Relaxed structures: PbZrO3

A uniaxial stress strained PbZrO3 along [100]. Positive strain is tensile. The atoms and the rest of the lattice relaxed, so that the only stress is the imposed one.

PbZrO3 (Amm2), -0.8% uniaxial strain along [100], relaxed in PBE (GPAW):
{"group": "Amm2", "cell": {"a": 4.12, "b": 5.929, "c": 6.083}, "sites": [["O", "2a", 0, 0, 0.5595], ["O", "4e", 0.5, 0.2363, 0.7965], ["Pb", "2a", 0, 0, 0.9482], ["Zr", "2b", 0.5, 0, 0.5063]]}

PbZrO3 (Amm2), -1.6% uniaxial strain along [100], relaxed in PBE (GPAW):
{"group": "Amm2", "cell": {"a": 4.087, "b": 5.944, "c": 6.1}, "sites": [["O", "2a", 0, 0, 0.5613], ["O", "4e", 0.5, 0.2366, 0.7963], ["Pb", "2a", 0, 0, 0.9484], ["Zr", "2b", 0.5, 0, 0.5047]]}

PbZrO3 (Amm2), -2.4% uniaxial strain along [100], relaxed in PBE (GPAW):
{"group": "Amm2", "cell": {"a": 4.054, "b": 5.96, "c": 6.119}, "sites": [["O", "2a", 0, 0, 0.5633], ["O", "4e", 0.5, 0.237, 0.796], ["Pb", "2a", 0, 0, 0.9486], ["Zr", "2b", 0.5, 0, 0.5031]]}

PbZrO3 (Amm2), -2.4% uniaxial strain along [100], other dimensions held, relaxed in PBE (GPAW):
{"group": "Amm2", "cell": {"a": 4.054, "b": 5.914, "c": 6.067}, "sites": [["O", "2a", 0, 0, 0.5621], ["O", "4e", 0.5, 0.2362, 0.7946], ["Pb", "2a", 0, 0, 0.9516], ["Zr", "2b", 0.5, 0, 0.5042]]}
